Relaxed structures from a DFT study of In on Sc's site in Sc2O3 (Ia-3)

They can include metastable forms and reference structures, such as a clean host or a free molecule. Learned potentials proposed many of the starting structures, and made any amorphous part.

A periodic cell (InO48Sc31, charge +2), relaxed in DD-RSH-CAM:
80
Lattice="0 0 -9.8336 0 9.8336 0 9.8336 0 0" pbc="T T T"
Sc 4.927 0.032 -9.825
Sc 2.511 2.839 -9.807
Sc 0.023 4.895 -9.818
Sc 4.962 4.903 -9.828
Sc 7.39 7.052 -9.828
Sc 7.3 2.184 -9.746
Sc 2.707 7.596 -9.627
In 0.153 0.156 -9.533
O 3.546 1.291 -8.866
O 6.313 3.627 -8.857
O 1.407 6.177 -8.888
O 8.459 8.561 -8.842
O 8.812 1.486 -8.517
O 0.962 3.524 -8.524
O 8.548 5.852 -8.466
O 5.879 6.296 -8.529
O 4.085 8.458 -8.49
O 1.417 8.783 -8.466
O 6.183 0.95 -8.439
O 3.654 3.978 -8.424
Sc 4.906 2.465 -7.679
Sc 9.827 7.326 -7.714
Sc 2.857 0.01 -7.324
Sc 2.124 4.903 -7.347
Sc 7.038 4.922 -7.35
Sc 7.692 9.823 -7.341
Sc 0.007 2.499 -6.987
Sc 4.937 7.338 -6.978
O 1.294 0.93 -6.342
O 8.548 3.983 -6.281
O 3.621 5.856 -6.27
O 6.205 8.877 -6.289
O 3.975 1.38 -6.185
O 5.87 3.527 -6.193
O 0.947 6.293 -6.2
O 8.905 8.445 -6.241
O 8.461 1.29 -5.859
O 6.294 6.184 -5.859
O 1.396 3.621 -5.845
O 3.522 8.534 -5.833
Sc 7.354 7.708 -4.971
Sc 2.477 2.124 -4.919
Sc 7.382 2.799 -4.915
Sc 0.019 4.913 -4.906
Sc 4.92 4.899 -4.902
Sc 2.447 7.019 -4.882
Sc 4.905 9.821 -4.907
Sc 9.824 9.829 -4.947
O 6.292 1.272 -3.98
O 3.554 3.605 -3.958
O 8.43 6.198 -3.977
O 1.36 8.527 -3.864
O 0.981 1.417 -3.661
O 8.435 8.861 -3.701
O 8.912 3.534 -3.621
O 3.964 6.276 -3.599
O 5.806 8.421 -3.624
O 3.636 0.934 -3.496
O 6.234 3.957 -3.522
O 1.278 5.868 -3.514
Sc 9.686 7.375 -2.904
Sc 4.951 2.461 -2.799
Sc 2.106 0.09 -2.497
Sc 2.823 4.901 -2.465
Sc 7.738 4.887 -2.455
Sc 6.971 9.743 -2.545
Sc 0.108 2.523 -2.155
Sc 4.903 7.334 -2.097
O 8.847 0.563 -1.683
O 9.766 9.251 -1.651
O 1.323 3.99 -1.377
O 6.253 5.854 -1.375
O 6.009 1.368 -1.3
O 4.021 3.512 -1.28
O 8.955 6.317 -1.291
O 3.405 8.809 -1.302
O 8.487 3.501 -0.976
O 6.234 8.531 -0.958
O 1.447 1.355 -0.927
O 3.587 6.161 -0.914

A periodic cell (InO48Sc31), relaxed in DD-RSH-CAM:
80
Lattice="0 0 -9.8336 0 9.8336 0 9.8336 0 0" pbc="T T T"
In 0.002 0 -9.828
Sc 4.919 0 -9.828
Sc 7.362 2.12 -9.832
Sc 2.465 2.814 -9.83
Sc 0.001 4.917 -9.828
Sc 4.919 4.917 -9.828
Sc 7.373 7.019 -9.827
Sc 2.476 7.714 -9.825
O 3.531 1.294 -8.883
O 6.297 3.624 -8.886
O 1.387 6.202 -8.882
O 8.417 8.521 -8.85
O 8.857 1.418 -8.515
O 0.948 3.53 -8.535
O 5.86 6.296 -8.532
O 3.985 8.449 -8.533
O 6.204 0.946 -8.444
O 3.625 3.975 -8.446
O 8.54 5.851 -8.444
O 1.315 8.855 -8.41
Sc 4.915 2.458 -7.719
Sc 9.832 7.36 -7.709
Sc 7.716 0.004 -7.355
Sc 2.11 4.913 -7.37
Sc 7.023 4.915 -7.368
Sc 2.816 9.832 -7.366
Sc 0 2.463 -7.015
Sc 4.92 7.373 -7.016
O 1.296 0.946 -6.299
O 8.539 3.976 -6.29
O 3.624 5.859 -6.295
O 6.211 8.892 -6.29
O 3.976 1.383 -6.205
O 5.86 3.534 -6.205
O 0.943 6.296 -6.204
O 8.89 8.449 -6.197
O 1.385 3.624 -5.853
O 6.302 6.211 -5.853
O 3.539 8.538 -5.853
O 8.451 1.295 -5.845
Sc 0.002 0 -4.911
Sc 4.919 0 -4.912
Sc 2.46 2.109 -4.915
Sc 7.375 2.812 -4.91
Sc 0.002 4.917 -4.911
Sc 4.918 4.917 -4.912
Sc 2.462 7.021 -4.913
Sc 7.378 7.725 -4.908
O 6.298 1.296 -3.97
O 3.536 3.623 -3.97
O 8.453 6.21 -3.969
O 1.386 8.539 -3.978
O 0.947 1.385 -3.626
O 8.894 3.538 -3.619
O 3.977 6.3 -3.617
O 5.861 8.451 -3.619
O 3.627 0.942 -3.533
O 6.213 3.975 -3.529
O 1.298 5.858 -3.533
O 8.541 8.888 -3.524
Sc 4.917 2.46 -2.807
Sc 0.004 7.371 -2.809
Sc 7.021 0.002 -2.457
Sc 2.814 4.918 -2.455
Sc 7.727 4.92 -2.452
Sc 2.122 9.83 -2.469
Sc 0.005 2.474 -2.114
Sc 4.922 7.376 -2.104
O 8.523 0.979 -1.412
O 1.297 3.983 -1.379
O 6.211 5.859 -1.378
O 3.633 8.888 -1.379
O 5.852 1.385 -1.289
O 3.978 3.538 -1.29
O 8.89 6.304 -1.289
O 0.981 8.416 -1.308
O 1.42 1.313 -0.973
O 8.451 3.631 -0.941
O 3.54 6.209 -0.937
O 6.306 8.539 -0.94

A periodic cell (InO48Sc31, charge -1, net moment 1 μB), relaxed in DD-RSH-CAM:
80
Lattice="0 0 -9.8336 0 9.8336 0 9.8336 0 0" pbc="T T T"
Sc 0.013 4.926 -9.832
Sc 7.382 7.02 -9.819
Sc 2.494 7.691 -9.815
Sc 4.931 9.832 -9.825
O 3.519 1.286 -8.886
O 6.29 3.62 -8.895
O 1.399 6.185 -8.875
O 8.269 8.43 -8.655
O 8.828 1.408 -8.544
O 0.952 3.513 -8.547
O 3.622 3.962 -8.457
O 5.854 6.276 -8.532
O 4.003 8.452 -8.522
O 6.19 0.958 -8.44
O 8.548 5.81 -8.45
O 1.293 8.822 -8.423
Sc 4.907 2.448 -7.727
Sc 9.815 7.369 -7.69
Sc 2.109 4.901 -7.384
Sc 7.024 4.904 -7.379
Sc 2.792 9.818 -7.389
Sc 7.696 0.017 -7.343
Sc 9.823 2.444 -7.046
Sc 4.935 7.376 -7.015
O 1.291 0.947 -6.317
O 8.536 3.966 -6.296
O 3.629 5.853 -6.303
O 6.208 8.896 -6.269
O 3.968 1.375 -6.214
O 5.858 3.53 -6.207
O 0.944 6.285 -6.212
O 8.912 8.453 -6.146
O 1.38 3.616 -5.869
O 6.311 6.21 -5.856
O 3.54 8.531 -5.865
O 8.459 1.309 -5.834
Sc 0.004 0.007 -4.905
Sc 2.454 2.105 -4.929
Sc 7.382 2.815 -4.903
Sc 0.003 4.915 -4.925
Sc 4.923 4.919 -4.915
Sc 2.459 7.017 -4.926
Sc 7.392 7.736 -4.9
Sc 4.912 9.831 -4.916
O 6.282 1.299 -3.984
O 3.536 3.625 -3.978
O 8.458 6.213 -3.976
O 1.387 8.542 -4.021
O 0.963 1.393 -3.647
O 8.901 3.563 -3.629
O 1.304 5.848 -3.555
O 3.982 6.305 -3.62
O 5.861 8.451 -3.619
O 3.625 0.937 -3.547
O 6.215 3.975 -3.527
O 8.544 8.897 -3.517
Sc 4.91 2.451 -2.814
Sc 0.017 7.376 -2.811
Sc 7.026 0.011 -2.457
Sc 2.82 4.93 -2.455
Sc 2.147 9.809 -2.462
Sc 7.74 4.933 -2.446
Sc 0.022 2.489 -2.142
Sc 4.938 7.387 -2.096
O 8.435 1.176 -1.569
O 1.314 3.998 -1.38
O 6.218 5.856 -1.379
O 1.181 8.262 -1.402
O 3.691 8.906 -1.38
O 5.816 1.382 -1.289
O 3.973 3.536 -1.302
O 8.903 6.314 -1.293
O 1.413 1.288 -1.011
O 8.458 3.687 -0.926
O 3.568 6.203 -0.936
O 6.321 8.539 -0.933
In 9.703 9.697 -0.135
Sc 7.376 2.142 -0.022
Sc 2.448 2.786 -0.016
Sc 4.921 4.907 0

A periodic cell (InO48Sc31, charge -2), relaxed in DD-RSH-CAM:
80
Lattice="0 0 -9.8336 0 9.8336 0 9.8336 0 0" pbc="T T T"
Sc 4.911 4.931 -9.83
Sc 9.822 4.91 -9.832
Sc 7.398 7.062 -9.8
Sc 2.458 7.677 -9.79
In 0.274 0.275 -9.56
O 3.538 1.302 -8.911
O 6.246 3.64 -8.901
O 1.377 6.117 -8.925
O 8.395 8.531 -8.76
O 4.052 8.457 -8.553
O 6.117 0.909 -8.457
O 0.923 3.537 -8.533
O 3.612 3.976 -8.452
O 5.862 6.299 -8.526
O 8.515 5.821 -8.449
O 8.497 1.712 -8.343
O 1.491 8.495 -8.12
Sc 4.897 2.443 -7.741
Sc 9.799 7.338 -7.67
Sc 7.676 0.044 -7.375
Sc 2.091 4.897 -7.391
Sc 7.014 4.894 -7.377
Sc 2.795 9.822 -7.392
Sc 9.821 2.443 -7.038
Sc 4.93 7.389 -7.019
O 1.301 0.923 -6.296
O 8.531 3.997 -6.261
O 3.624 5.856 -6.31
O 6.214 8.896 -6.282
O 3.975 1.382 -6.222
O 5.856 3.525 -6.209
O 0.932 6.246 -6.193
O 8.872 8.432 -6.162
O 1.382 3.612 -5.858
O 8.457 1.281 -5.782
O 6.305 6.208 -5.847
O 3.572 8.532 -5.838
Sc 4.93 0.004 -4.923
Sc 2.443 2.092 -4.936
Sc 7.389 2.814 -4.903
Sc 0.004 4.91 -4.903
Sc 4.915 4.916 -4.919
Sc 2.457 7.015 -4.94
Sc 7.388 7.73 -4.894
Sc 0.001 9.822 -4.924
O 6.298 1.308 -3.971
O 3.525 3.625 -3.978
O 8.46 6.217 -3.958
O 1.385 8.516 -4.013
O 0.908 1.378 -3.716
O 3.64 0.933 -3.587
O 8.895 3.552 -3.62
O 3.987 6.305 -3.625
O 5.876 8.461 -3.617
O 6.208 3.987 -3.529
O 1.308 5.862 -3.536
O 8.555 8.884 -3.496
Sc 4.894 2.457 -2.819
Sc 0.034 7.398 -2.771
Sc 2.163 9.799 -2.496
Sc 7.062 0.034 -2.436
Sc 2.814 4.931 -2.444
Sc 7.729 4.94 -2.445
Sc 0.043 2.459 -2.156
Sc 4.939 7.389 -2.104
O 8.531 1.073 -1.437
O 1.281 4.052 -1.376
O 6.216 5.877 -1.373
O 3.671 8.873 -1.403
O 5.821 1.385 -1.317
O 1.712 1.491 -1.337
O 3.996 3.572 -1.302
O 8.884 6.338 -1.279
O 1.073 8.395 -1.303
O 8.431 3.672 -0.962
O 3.552 6.214 -0.938
O 6.338 8.555 -0.949
Sc 4.909 0.001 -0.011
Sc 7.338 2.164 -0.034
Sc 2.442 2.796 -0.012

A periodic cell (InO48Sc31, charge +1, net moment 1 μB), relaxed in DD-RSH-CAM:
80
Lattice="0 0 -9.8336 0 9.8336 0 9.8336 0 0" pbc="T T T"
Sc 4.911 0.019 -9.825
In 0 0.064 -9.764
Sc 2.473 2.809 -9.828
Sc 0.006 4.911 -9.827
Sc 4.934 4.912 -9.83
Sc 7.361 7.039 -9.823
Sc 2.552 7.663 -9.732
O 3.524 1.294 -8.879
O 6.301 3.627 -8.886
O 1.393 6.197 -8.869
O 8.426 8.542 -8.856
O 6.196 0.947 -8.451
O 8.838 1.448 -8.502
O 0.952 3.525 -8.543
O 3.626 3.975 -8.452
O 8.545 5.868 -8.455
O 5.858 6.302 -8.53
O 4.001 8.454 -8.515
O 1.323 8.859 -8.429
Sc 4.917 2.466 -7.721
Sc 9.83 7.364 -7.699
Sc 2.813 0.007 -7.352
Sc 7.711 0.013 -7.351
Sc 2.117 4.915 -7.371
Sc 7.03 4.923 -7.374
Sc 9.831 2.473 -7.015
Sc 4.926 7.371 -7.003
O 1.294 0.948 -6.303
O 8.544 3.976 -6.298
O 3.622 5.867 -6.288
O 6.213 8.898 -6.289
O 3.978 1.39 -6.207
O 5.861 3.542 -6.209
O 0.944 6.306 -6.199
O 8.892 8.458 -6.195
O 1.388 3.63 -5.868
O 6.301 6.219 -5.857
O 8.455 1.297 -5.838
O 3.533 8.549 -5.836
Sc 4.937 0.008 -4.923
Sc 9.829 0.015 -4.913
Sc 2.466 2.138 -4.942
Sc 7.375 2.815 -4.919
Sc 0.005 4.903 -4.93
Sc 4.922 4.923 -4.915
Sc 2.467 7.024 -4.907
Sc 7.364 7.736 -4.916
O 6.303 1.304 -3.969
O 3.545 3.628 -3.976
O 8.438 6.197 -3.984
O 1.394 8.551 -3.877
O 0.966 1.413 -3.642
O 8.89 3.534 -3.625
O 1.294 5.84 -3.551
O 3.969 6.299 -3.611
O 5.849 8.457 -3.616
O 3.648 0.969 -3.543
O 6.219 3.982 -3.529
O 8.533 8.884 -3.536
Sc 9.791 7.316 -2.902
Sc 4.937 2.484 -2.806
Sc 7.015 0.003 -2.457
Sc 2.197 0.095 -2.542
Sc 2.814 4.906 -2.458
Sc 7.715 4.911 -2.464
Sc 9.831 2.482 -2.124
Sc 4.912 7.371 -2.104
O 8.53 0.973 -1.401
O 1.3 3.959 -1.38
O 6.23 5.872 -1.384
O 3.527 8.867 -1.362
O 5.849 1.388 -1.292
O 3.981 3.534 -1.291
O 8.926 6.355 -1.289
O 0.88 8.201 -1.209
O 1.419 1.252 -0.991
O 8.445 3.649 -0.952
O 3.557 6.196 -0.927
O 6.265 8.548 -0.941
Sc 7.352 2.131 -0.001

A periodic cell (InO48Sc31, charge -1, net moment 1 μB), relaxed in HSE06:
80
Lattice="0 0 -9.8336 0 9.8336 0 9.8336 0 0" pbc="T T T"
Sc 7.381 7.043 -9.815
Sc 2.462 7.692 -9.81
In 0.118 0.123 -9.712
O 3.5 1.288 -8.897
O 6.273 3.633 -8.9
O 1.382 6.149 -8.907
O 8.4 8.537 -8.814
O 0.932 3.505 -8.547
O 5.857 6.3 -8.534
O 4.02 8.446 -8.544
O 6.144 0.929 -8.448
O 8.672 1.567 -8.441
O 3.621 3.979 -8.449
O 8.524 5.826 -8.447
O 1.388 8.677 -8.268
Sc 4.896 2.448 -7.736
Sc 9.808 7.344 -7.69
Sc 7.687 0.024 -7.369
Sc 2.095 4.9 -7.387
Sc 7.012 4.902 -7.378
Sc 2.811 9.819 -7.371
Sc 9.812 2.464 -7.018
Sc 4.924 7.381 -7.019
O 1.282 0.94 -6.329
O 8.531 3.99 -6.282
O 3.622 5.855 -6.313
O 6.206 8.898 -6.291
O 3.975 1.389 -6.21
O 5.848 3.522 -6.207
O 0.931 6.276 -6.202
O 8.875 8.438 -6.182
O 1.382 3.626 -5.856
O 6.306 6.207 -5.853
O 8.44 1.29 -5.81
O 3.548 8.537 -5.846
Sc 4.922 0.004 -4.917
Sc 2.443 2.101 -4.934
Sc 7.375 2.817 -4.905
Sc 4.911 4.917 -4.918
Sc 9.832 4.918 -4.907
Sc 2.451 7.018 -4.933
Sc 7.382 7.731 -4.902
Sc 9.83 9.826 -4.928
O 6.295 1.302 -3.972
O 3.517 3.628 -3.981
O 8.447 6.213 -3.967
O 1.382 8.53 -4.008
O 0.924 1.387 -3.687
O 3.628 0.936 -3.559
O 8.892 3.545 -3.624
O 3.977 6.312 -3.629
O 5.862 8.453 -3.623
O 6.201 3.983 -3.524
O 1.296 5.864 -3.534
O 8.549 8.89 -3.508
Sc 4.896 2.457 -2.818
Sc 0.014 7.386 -2.792
Sc 7.039 0.018 -2.45
Sc 2.81 4.931 -2.455
Sc 2.138 9.813 -2.491
Sc 7.725 4.934 -2.448
Sc 0.019 2.467 -2.145
Sc 4.928 7.387 -2.105
O 8.532 1.02 -1.431
O 1.283 4.026 -1.39
O 6.208 5.868 -1.383
O 3.648 8.88 -1.398
O 5.822 1.386 -1.306
O 3.983 3.554 -1.3
O 8.885 6.329 -1.281
O 1.016 8.404 -1.298
O 1.56 1.394 -1.159
O 8.432 3.653 -0.954
O 3.539 6.211 -0.937
O 6.324 8.553 -0.946
Sc 4.903 0.001 -0.008
Sc 7.34 2.143 -0.023
Sc 2.457 2.817 -0.018
Sc 4.913 4.927 0.001
Sc 9.821 4.908 0

A periodic cell (InO48Sc31, charge -1, net moment 1 μB), relaxed in DD-RSH-CAM:
80
Lattice="0 0 -9.8336 0 9.8336 0 9.8336 0 0" pbc="T T T"
Sc 4.911 4.927 -9.83
Sc 9.821 4.911 -9.833
Sc 7.381 7.043 -9.82
Sc 2.464 7.691 -9.812
In 0.117 0.122 -9.714
O 3.524 1.295 -8.899
O 6.267 3.634 -8.895
O 1.377 6.151 -8.909
O 8.413 8.538 -8.817
O 6.144 0.927 -8.453
O 0.93 3.527 -8.541
O 3.615 3.977 -8.451
O 8.52 5.841 -8.452
O 5.856 6.301 -8.532
O 4.017 8.454 -8.546
O 8.655 1.563 -8.432
O 1.397 8.661 -8.272
Sc 4.899 2.451 -7.734
Sc 9.815 7.346 -7.692
Sc 7.684 0.022 -7.367
Sc 2.095 4.905 -7.387
Sc 7.011 4.91 -7.378
Sc 2.803 9.823 -7.379
Sc 9.818 2.458 -7.026
Sc 4.915 7.38 -7.021
O 1.289 0.935 -6.307
O 8.529 3.99 -6.281
O 3.616 5.857 -6.303
O 6.202 8.892 -6.287
O 3.971 1.383 -6.216
O 5.853 3.533 -6.211
O 0.934 6.273 -6.202
O 8.871 8.44 -6.187
O 1.379 3.62 -5.86
O 6.297 6.214 -5.853
O 8.449 1.288 -5.814
O 3.549 8.536 -5.846
Sc 4.921 0.004 -4.918
Sc 2.445 2.102 -4.932
Sc 7.378 2.814 -4.913
Sc -0.001 4.917 -4.91
Sc 4.91 4.918 -4.92
Sc 2.452 7.017 -4.927
Sc 7.38 7.733 -4.902
Sc 9.828 9.826 -4.923
O 6.293 1.305 -3.974
O 3.528 3.623 -3.978
O 8.452 6.216 -3.967
O 1.38 8.527 -3.996
O 0.922 1.383 -3.687
O 3.628 0.94 -3.563
O 8.889 3.549 -3.627
O 3.975 6.301 -3.622
O 5.862 8.457 -3.618
O 6.206 3.981 -3.536
O 1.299 5.861 -3.535
O 8.543 8.887 -3.512
Sc 4.904 2.458 -2.816
Sc 0.012 7.388 -2.794
Sc 2.809 4.92 -2.453
Sc 7.724 4.93 -2.452
Sc 2.138 9.822 -2.489
Sc 7.038 0.019 -2.45
Sc 0.017 2.465 -2.146
Sc 4.926 7.384 -2.103
O 8.532 1.019 -1.415
O 1.282 4.021 -1.381
O 6.211 5.867 -1.379
O 3.642 8.877 -1.396
O 5.834 1.383 -1.308
O 3.984 3.554 -1.299
O 8.882 6.32 -1.289
O 1.015 8.418 -1.297
O 1.558 1.404 -1.174
O 8.436 3.649 -0.959
O 3.542 6.208 -0.943
O 6.317 8.549 -0.949
Sc 4.904 0 -0.008
Sc 7.341 2.146 -0.015
Sc 2.452 2.809 -0.011
